Relaxed structures: Ba2ZrTiO6

One point defect at a time was put into Ba2ZrTiO6: Zr vacancy; Ba vacancy. The perfect cell has 40 atoms. Its lattice was held, and the atoms relaxed.

A neutral Zr vacancy in Ba2ZrTiO6 (Fm-3m), 40-atom cell, spin-polarized, relaxed in PBEsol (Quantum ESPRESSO):
{"group": "Pm-3m", "cell": {"a": 8.155}, "sites": [["Ba", "8g", 0.2405, 0.2405, 0.2405], ["O", "6e", 0, 0, 0.2707], ["O", "6f", 0.2571, 0.5, 0.5], ["O", "12h", 0, 0.2443, 0.5], ["Ti", "1b", 0.5, 0.5, 0.5], ["Ti", "3d", 0, 0, 0.5], ["Zr", "3c", 0, 0.5, 0.5]]}
